Relaxed structures: VWN2

A uniaxial stress strained VWN2 along [100]. Positive strain is tensile. Indices refer to the conventional cell of the ordered crystal (Imm2). On the hexagonal axes of the simpler crystal in which V and W aren't told apart, [100] is of the type <11-20>. The atoms and the rest of the lattice relaxed, so that the only stress is the imposed one.

VWN2 (Imm2), relaxed in PBEsol (SIESTA):
{"group": "Imm2", "cell": {"a": 2.806, "b": 5.487, "c": 4.845}, "sites": [["N", "4d", 0, 0.2502, 0.3332], ["V", "2a", 0, 0, 0.0018], ["W", "2b", 0, 0.5, 0.9984]]}

VWN2 (Imm2), -1% uniaxial strain along [100], relaxed in r2SCAN (VASP):
{"group": "Imm2", "cell": {"a": 2.789, "b": 5.513, "c": 4.872}, "sites": [["N", "4d", 0, 0.25, 0.333], ["V", "2a", 0, 0, 0.0023], ["W", "2b", 0, 0.5, 0.9984]]}

VWN2 (Imm2), -1% uniaxial strain along [100], relaxed in PBE (VASP):
{"group": "Imm2", "cell": {"a": 2.801, "b": 5.533, "c": 4.891}, "sites": [["N", "4d", 0, 0.2499, 0.333], ["V", "2a", 0, 0, 0.0021], ["W", "2b", 0, 0.5, 0.9986]]}

VWN2 (Imm2), -1% uniaxial strain along [100], relaxed in PBEsol (SIESTA):
{"group": "Imm2", "cell": {"a": 2.778, "b": 5.496, "c": 4.856}, "sites": [["N", "4d", 0, 0.2505, 0.333], ["V", "2a", 0, 0, 0.0019], ["W", "2b", 0, 0.5, 0.9987]]}

VWN2 (Imm2), -2% uniaxial strain along [100], relaxed in r2SCAN (VASP):
{"group": "Imm2", "cell": {"a": 2.761, "b": 5.523, "c": 4.883}, "sites": [["N", "4d", 0, 0.2504, 0.3328], ["V", "2a", 0, 0, 0.0023], ["W", "2b", 0, 0.5, 0.9987]]}

VWN2 (Imm2), -2% uniaxial strain along [100], relaxed in PBE (VASP):
{"group": "Imm2", "cell": {"a": 2.772, "b": 5.542, "c": 4.902}, "sites": [["N", "4d", 0, 0.2503, 0.3328], ["V", "2a", 0, 0, 0.0022], ["W", "2b", 0, 0.5, 0.9989]]}

VWN2 (Imm2), -2% uniaxial strain along [100], relaxed in PBEsol (SIESTA):
{"group": "Imm2", "cell": {"a": 2.75, "b": 5.506, "c": 4.867}, "sites": [["N", "4d", 0, 0.2509, 0.3328], ["V", "2a", 0, 0, 0.0021], ["W", "2b", 0, 0.5, 0.999]]}

VWN2 (Imm2), -3% uniaxial strain along [100], relaxed in r2SCAN (VASP):
{"group": "Imm2", "cell": {"a": 2.733, "b": 5.533, "c": 4.894}, "sites": [["N", "4d", 0, 0.2508, 0.3326], ["V", "2a", 0, 0, 0.0024], ["W", "2b", 0, 0.5, 0.999]]}

VWN2 (Imm2), -3% uniaxial strain along [100], relaxed in PBE (VASP):
{"group": "Imm2", "cell": {"a": 2.744, "b": 5.552, "c": 4.913}, "sites": [["N", "4d", 0, 0.2507, 0.3326], ["V", "2a", 0, 0, 0.0023], ["W", "2b", 0, 0.5, 0.9992]]}

VWN2 (Imm2), -3% uniaxial strain along [100], relaxed in PBEsol (SIESTA):
{"group": "Imm2", "cell": {"a": 2.722, "b": 5.516, "c": 4.878}, "sites": [["N", "4d", 0, 0.2512, 0.3325], ["V", "2a", 0, 0, 0.0022], ["W", "2b", 0, 0.5, 0.9994]]}

VWN2 (Imm2), -3% uniaxial strain along [100], other dimensions held, relaxed in r2SCAN (VASP):
{"group": "Imm2", "cell": {"a": 2.733, "b": 5.503, "c": 4.861}, "sites": [["N", "4d", 0, 0.251, 0.3327], ["V", "2a", 0, 0, 0.0023], ["W", "2b", 0, 0.5, 0.9989]]}

VWN2 (Imm2), -3% uniaxial strain along [100], other dimensions held, relaxed in PBE (VASP):
{"group": "Imm2", "cell": {"a": 2.744, "b": 5.523, "c": 4.88}, "sites": [["N", "4d", 0, 0.2509, 0.3327], ["V", "2a", 0, 0, 0.0022], ["W", "2b", 0, 0.5, 0.9991]]}

VWN2 (Imm2), -3% uniaxial strain along [100], other dimensions held, relaxed in PBEsol (SIESTA):
{"group": "Imm2", "cell": {"a": 2.722, "b": 5.487, "c": 4.845}, "sites": [["N", "4d", 0, 0.2514, 0.3326], ["V", "2a", 0, 0, 0.0022], ["W", "2b", 0, 0.5, 0.9992]]}
